Hexagonal Ti3MoSe8 from first principles

Ti3MoSe8 was modelled from W3MoSe8 (P-6m2; itself made from WSe2 by substitution) by replacing W by Ti.

Method
The DFT code relaxed the cell in rVV10, with the DFT code's soft PAW datasets, plane waves to 420 eV, Gaussian smearing of 0.1 eV.

Computing times, on virtual CPUs of a shared Intel Xeon (Granite Rapids) server
Method | k-points | One run
rVV10 | 11×11×1 | 2 min on 1 CPU
One run is the wall time to compute the 12-atom cell from scratch, at fixed geometry with those k-points, plus any analysis of its bands, orbitals and charges, which differs between methods.

The density of states is a broadened average over interpolated bands, and can be 20% or more from the value at the Fermi level itself. The orbitals' densities at the program's own Fermi level add up to more than the rVV10 density of states. Two such values in three are over 10% too low, and some by half. The geometry comes from the rVV10 functional, which tends to make lattice constants too large, by up to about 3%.

Structure
The crystal is hexagonal, P-6m2 (No. 187), with a = 3.485 Å, c = 25.552 Å. Its sites are Se 2h (1/3, 2/3, 0.4357), 2i (2/3, 1/3, 0.3141), 2i (2/3, 1/3, 0.1863), 2h (1/3, 2/3, 0.0639); Mo 1f (2/3, 1/3, 1/2); Ti 2h (1/3, 2/3, 0.2501), 1e (2/3, 1/3, 0).

Properties
Method | Formation energy (eV/atom) | Volume per atom (Å³) | Density of states within 0.4 eV of E_F (states/eV per atom)
rVV10 | −0.854 | 22.39 | 0.36

It has no band gap in rVV10, and the states at the Fermi level are mainly Ti d and Se p. The tight-binding model GFN1-xTB disagrees on the density of states within 0.4 eV of E_F, giving 0.83 states/eV per atom.